Relaxed structures: CuBr

In CuBr, every Cu atom was replaced by Li or Ag. Each began in the structure of CuBr, and the atoms and the lattice relaxed within its symmetry.

CuBr (F-43m), relaxed in r2SCAN (VASP):
{"group": "F-43m", "cell": {"a": 5.658}, "sites": [["Br", "4c", 0.25, 0.25, 0.25], ["Cu", "4a", 0, 0, 0]]}

CuBr (F-43m), relaxed in rSCAN (GPAW):
{"group": "F-43m", "cell": {"a": 5.671}, "sites": [["Br", "4c", 0.25, 0.25, 0.25], ["Cu", "4a", 0, 0, 0]]}

LiBr (F-43m), relaxed in r2SCAN (VASP) (doubtful):
{"group": "F-43m", "cell": {"a": 5.831}, "sites": [["Br", "4c", 0.25, 0.25, 0.25], ["Li", "4a", 0, 0, 0]]}

LiBr (F-43m), relaxed in PBE (Quantum ESPRESSO):
{"group": "F-43m", "cell": {"a": 5.897}, "sites": [["Br", "4c", 0.25, 0.25, 0.25], ["Li", "4a", 0, 0, 0]]}

LiBr (F-43m), relaxed in rSCAN (GPAW):
{"group": "F-43m", "cell": {"a": 5.859}, "sites": [["Br", "4c", 0.25, 0.25, 0.25], ["Li", "4a", 0, 0, 0]]}

AgBr (F-43m), relaxed in r2SCAN (VASP):
{"group": "F-43m", "cell": {"a": 6.241}, "sites": [["Ag", "4a", 0, 0, 0], ["Br", "4c", 0.25, 0.25, 0.25]]}

AgBr (F-43m), relaxed in rSCAN (GPAW):
{"group": "F-43m", "cell": {"a": 6.253}, "sites": [["Ag", "4a", 0, 0, 0], ["Br", "4c", 0.25, 0.25, 0.25]]}
